Relaxed structures: AgTaO3

One point defect at a time was put into AgTaO3: Ag vacancy; Ta vacancy; Ag-on-Ta antisite. The perfect cell has 40 atoms. Its lattice was held, and the atoms relaxed.

A neutral Ag vacancy in AgTaO3 (R-3c), 40-atom cell, spin-polarized, relaxed in PBEsol (VASP):
{"group": "R32", "cell": {"a": 10.956, "c": 13.819}, "sites": [["Ag", "3a", 0, 0, 0], ["Ag", "9d", 0, 0.4996, 0], ["Ag", "9e", 0, 0.4989, 0.5], ["O", "9d", 0, 0.2127, 0], ["O", "9d", 0, 0.714, 0], ["O", "9e", 0, 0.2853, 0.5], ["O", "9e", 0, 0.7801, 0.5], ["O", "18f", 0.0472, 0.167, 0.6676], ["O", "18f", 0.048, 0.8814, 0.1664], ["Ta", "6c", 0, 0, 0.248], ["Ta", "18f", 0.0047, 0.5031, 0.2503]]}

A neutral Ta vacancy in AgTaO3 (R-3c), 40-atom cell, spin-polarized, relaxed in PBEsol (VASP):
39
Lattice="0 6.3256 4.6063 -5.4781 -3.1628 4.6063 5.4781 -3.1628 4.6063" pbc="T T T"
O 2.161 0 3.508
O -1.071 1.861 3.542
O -1.304 -1.856 3.55
Ag -0.053 0.189 4.437
Ta 2.738 1.514 4.592
Ta -0.007 6.28 4.582
Ta -0.052 -3.099 4.672
O 0.48 -1.445 5.516
O 3.847 -3.673 5.684
O -1.728 0.413 5.742
O 1.206 5.121 5.709
O -5.064 -1.674 5.811
Ag 2.655 -1.619 5.808
O 3.908 0.296 5.793
O -2.256 3.133 5.793
O -1.577 -3.511 5.856
Ag -0.116 2.783 5.916
Ag -2.676 -1.553 5.951
O 1.561 1.553 6.068
Ta -2.712 4.664 6.918
Ta 2.693 4.688 6.902
Ag -2.555 1.253 7.713
Ag -0.083 -3.119 7.889
O 2.217 -3.076 7.869
O -0.578 2.021 7.865
Ag 2.733 1.58 8.01
O -3.969 3.621 8.021
O 1.572 3.627 8.042
O -1.206 -5.171 8.12
O -3.916 -0.472 8.132
O 5.093 1.508 8.054
O -1.035 -1.201 8.356
O 1.538 -0.255 8.387
Ta 2.666 -1.624 9.074
Ag -0.101 0.164 9.465
O -2.024 0.133 10.287
O 0.994 1.841 10.268
O 1.185 -2.126 10.355
Ta 0.016 -3.194 11.451

A neutral Ag-on-Ta antisite in AgTaO3 (R-3c), 40-atom cell, relaxed in PBEsol (VASP):
{"group": "R-3", "cell": {"a": 10.956, "c": 13.819}, "sites": [["Ag", "3b", 0, 0, 0.5], ["Ag", "6c", 0, 0, 0.2631], ["Ag", "18f", 0.0013, 0.5007, 0.7552], ["O", "18f", 0.0023, 0.7135, 0.2471], ["O", "18f", 0.0027, 0.7894, 0.748], ["O", "18f", 0.0367, 0.864, 0.4147], ["O", "18f", 0.0496, 0.167, 0.917], ["Ta", "3a", 0, 0, 0], ["Ta", "9d", 0, 0.5, 0.5], ["Ta", "9e", 0, 0.5, 0]]}
